VAsBr (P-6m2)

This crystal was built from MoAsCl (P-6m2; itself made from MoS2 by substitution) by replacing Cl by Br, then replacing Mo by V.

We optimised the atoms and lattice with plane-wave rev-vdW-DF2 in VASP, keeping the symmetry. We then ran r2SCAN (VASP) on the result.

Computing times, on virtual CPUs of a shared server
Method | k-points | One run
rev-vdW-DF2 (VASP) | 13×13×3 | 7.3 min on 2 CPUs
r2SCAN (VASP) | 13×13×3 | 7.6 min on 2 CPUs
One run is the wall time to compute the 6-atom cell from scratch, at fixed geometry with those k-points, plus any analysis of its bands, orbitals and charges, which differs between methods.

A machine-learned potential finds that this structure, once disturbed, distorts and gains at least 32 meV per atom. The density of states is a broadened average over interpolated bands, and can be 20% or more from the value at the Fermi level itself. The formation energy's elemental references include the Br2 molecule. The spins were started parallel, and another order may lie lower.

The crystal is hexagonal (P-6m2). Its primitive cell in extended XYZ format, in Å:
6
Lattice="3.1915 0 0 -1.5957 2.7639 0 0 0 13.0683" pbc="T T T"
Br 0 1.843 1.725
Br 0 1.843 11.343
As 1.596 0.921 4.775
As 1.596 0.921 8.293
V 1.596 0.921 0
V 0 1.843 6.534

Property | Method and value
Formation energy (eV/atom) | rev-vdW-DF2 gives −0.344
Spin moment per atom (μB) | rev-vdW-DF2 gives 0.03, r2SCAN gives 0.35
Volume per atom (Å³) | rev-vdW-DF2 gives 19.21
Density of states at E_F (states/eV per atom) | rev-vdW-DF2 gives 0.94, r2SCAN gives 0.78

It has no band gap in rev-vdW-DF2, and the states at the Fermi level are mainly V d.